Relaxed structures: La2BiTe

In La2BiTe, every Bi atom was replaced by Sc, As or Sb. Each began in the structure of La2BiTe, and the atoms and the lattice relaxed within its symmetry.

La2BiTe (Cmme), relaxed in vdW-DF3-opt2 (Quantum ESPRESSO):
{"group": "Cmme", "cell": {"a": 9.228, "b": 13.048, "c": 9.216}, "sites": [["Bi", "4b", 0.25, 0, 0.5], ["Bi", "4g", 0, 0.25, 0.249], ["La", "4e", 0.25, 0.25, 0], ["La", "4f", 0.25, 0.25, 0.5], ["La", "8m", 0, 0.0002, 0.2502], ["Te", "4a", 0.25, 0, 0], ["Te", "4g", 0, 0.25, 0.7506]]}

La2BiTe (Cmme), relaxed in LDA (CP2K):
{"group": "Cmme", "cell": {"a": 9.123, "b": 12.893, "c": 9.1}, "sites": [["Bi", "4a", 0.25, 0, 0], ["Bi", "4g", 0, 0.25, 0.2511], ["La", "4e", 0.25, 0.25, 0], ["La", "4f", 0.25, 0.25, 0.5], ["La", "8m", 0, 0.0007, 0.2489], ["Te", "4b", 0.25, 0, 0.5], ["Te", "4g", 0, 0.25, 0.7493]]}

La2ScTe (Cmme), unstable to distortion according to a learned potential, relaxed in PBEsol (our DFT code):
{"group": "Cmme", "cell": {"a": 7.483, "b": 12.874, "c": 10.582}, "sites": [["La", "4e", 0.25, 0.25, 0], ["La", "4f", 0.25, 0.25, 0.5], ["La", "8m", 0, 0.0131, 0.7608], ["Sc", "4b", 0.25, 0, 0.5], ["Sc", "4g", 0, 0.25, 0.2674], ["Te", "4a", 0.25, 0, 0], ["Te", "4g", 0, 0.25, 0.7517]]}

La2ScTe (Cmme), unstable to distortion according to a learned potential, relaxed in HSE06 (our DFT code):
{"group": "Cmme", "cell": {"a": 7.774, "b": 13.116, "c": 10.633}, "sites": [["La", "4e", 0.25, 0.25, 0], ["La", "4f", 0.25, 0.25, 0.5], ["La", "8m", 0, 0.0144, 0.7608], ["Sc", "4b", 0.25, 0, 0.5], ["Sc", "4g", 0, 0.25, 0.2663], ["Te", "4a", 0.25, 0, 0], ["Te", "4g", 0, 0.25, 0.7533]]}

La2AsTe (Cmme), relaxed in PBEsol (our DFT code):
{"group": "Cmme", "cell": {"a": 8.795, "b": 12.512, "c": 8.895}, "sites": [["As", "4b", 0.25, 0, 0.5], ["As", "4g", 0, 0.25, 0.2489], ["La", "4e", 0.25, 0.25, 0], ["La", "4f", 0.25, 0.25, 0.5], ["La", "8m", 0, 0.011, 0.2698], ["Te", "4a", 0.25, 0, 0], ["Te", "4g", 0, 0.25, 0.7506]]}

La2AsTe (Cmme), relaxed in HSE06 (our DFT code):
{"group": "Cmme", "cell": {"a": 8.88, "b": 12.648, "c": 8.998}, "sites": [["As", "4b", 0.25, 0, 0.5], ["As", "4g", 0, 0.25, 0.2487], ["La", "4e", 0.25, 0.25, 0], ["La", "4f", 0.25, 0.25, 0.5], ["La", "8m", 0, 0.0122, 0.2717], ["Te", "4a", 0.25, 0, 0], ["Te", "4g", 0, 0.25, 0.7511]]}

La2SbTe (Cmme), relaxed in PBEsol (our DFT code):
{"group": "Cmme", "cell": {"a": 9.087, "b": 12.855, "c": 9.081}, "sites": [["La", "4e", 0.25, 0.25, 0], ["La", "4f", 0.25, 0.25, 0.5], ["La", "8m", 0, 0.003, 0.2447], ["Sb", "4a", 0.25, 0, 0], ["Sb", "4g", 0, 0.25, 0.2515], ["Te", "4b", 0.25, 0, 0.5], ["Te", "4g", 0, 0.25, 0.7491]]}

La2SbTe (Cmme), relaxed in vdW-DF3-opt2 (Quantum ESPRESSO):
{"group": "Cmme", "cell": {"a": 9.151, "b": 12.945, "c": 9.145}, "sites": [["La", "4e", 0.25, 0.25, 0], ["La", "4f", 0.25, 0.25, 0.5], ["La", "8m", 0, 0.0033, 0.2558], ["Sb", "4b", 0.25, 0, 0.5], ["Sb", "4g", 0, 0.25, 0.2485], ["Te", "4a", 0.25, 0, 0], ["Te", "4g", 0, 0.25, 0.751]]}

La2SbTe (Cmme), relaxed in r2SCAN+SOC (our DFT code):
{"group": "Cmme", "cell": {"a": 9.227, "b": 13.063, "c": 9.233}, "sites": [["La", "4e", 0.25, 0.25, 0], ["La", "4f", 0.25, 0.25, 0.5], ["La", "8m", 0, 0.0041, 0.2429], ["Sb", "4a", 0.25, 0, 0], ["Sb", "4g", 0, 0.25, 0.2519], ["Te", "4b", 0.25, 0, 0.5], ["Te", "4g", 0, 0.25, 0.7486]]}

La2SbTe (Cmme), relaxed in HSE06 (our DFT code):
{"group": "Cmme", "cell": {"a": 9.18, "b": 13.001, "c": 9.186}, "sites": [["La", "4e", 0.25, 0.25, 0], ["La", "4f", 0.25, 0.25, 0.5], ["La", "8m", 0, 0.0044, 0.2574], ["Sb", "4b", 0.25, 0, 0.5], ["Sb", "4g", 0, 0.25, 0.2481], ["Te", "4a", 0.25, 0, 0], ["Te", "4g", 0, 0.25, 0.7516]]}

La2SbTe (Cmme), relaxed in LDA (CP2K):
{"group": "Cmme", "cell": {"a": 9.044, "b": 12.796, "c": 9.041}, "sites": [["La", "4e", 0.25, 0.25, 0], ["La", "4f", 0.25, 0.25, 0.5], ["La", "8m", 0, 0.0037, 0.2438], ["Sb", "4a", 0.25, 0, 0], ["Sb", "4g", 0, 0.25, 0.2515], ["Te", "4b", 0.25, 0, 0.5], ["Te", "4g", 0, 0.25, 0.7489]]}

La2ScTe (Cmme), held on the lattice of La2BiTe, relaxed in r2SCAN (our DFT code):
{"group": "Cmme", "cell": {"a": 9.309, "b": 13.164, "c": 9.298}, "sites": [["La", "4e", 0.25, 0.25, 0], ["La", "4f", 0.25, 0.25, 0.5], ["La", "8m", 0, 0.0112, 0.7372], ["Sc", "4a", 0.25, 0, 0], ["Sc", "4g", 0, 0.25, 0.214], ["Te", "4b", 0.25, 0, 0.5], ["Te", "4g", 0, 0.25, 0.7435]]}

La2ScTe (Cmme), held on the lattice of La2BiTe, relaxed in PBEsol (our DFT code):
{"group": "Cmme", "cell": {"a": 9.165, "b": 12.958, "c": 9.152}, "sites": [["La", "4e", 0.25, 0.25, 0], ["La", "4f", 0.25, 0.25, 0.5], ["La", "8m", 0, 0.0112, 0.736], ["Sc", "4a", 0.25, 0, 0], ["Sc", "4g", 0, 0.25, 0.2178], ["Te", "4b", 0.25, 0, 0.5], ["Te", "4g", 0, 0.25, 0.7459]]}

La2ScTe (Cmme), held on the lattice of La2BiTe, relaxed in HSE06 (our DFT code):
{"group": "Cmme", "cell": {"a": 9.263, "b": 13.1, "c": 9.249}, "sites": [["La", "4e", 0.25, 0.25, 0], ["La", "4f", 0.25, 0.25, 0.5], ["La", "8m", 0, 0.0128, 0.7652], ["Sc", "4b", 0.25, 0, 0.5], ["Sc", "4g", 0, 0.25, 0.28], ["Te", "4a", 0.25, 0, 0], ["Te", "4g", 0, 0.25, 0.7562]]}
